Relaxed structures: Ni3Fe

In Ni3Fe, every Ni atom was replaced by Pd or Pt. Each began in the structure of Ni3Fe, and the atoms and the lattice relaxed within its symmetry.

Pt3Fe (Pm-3m), held on the lattice of Ni3Fe, spin-polarized, relaxed in PBE (VASP):
{"group": "Pm-3m", "cell": {"a": 3.541}, "sites": [["Fe", "1a", 0, 0, 0], ["Pt", "3c", 0, 0.5, 0.5]]}
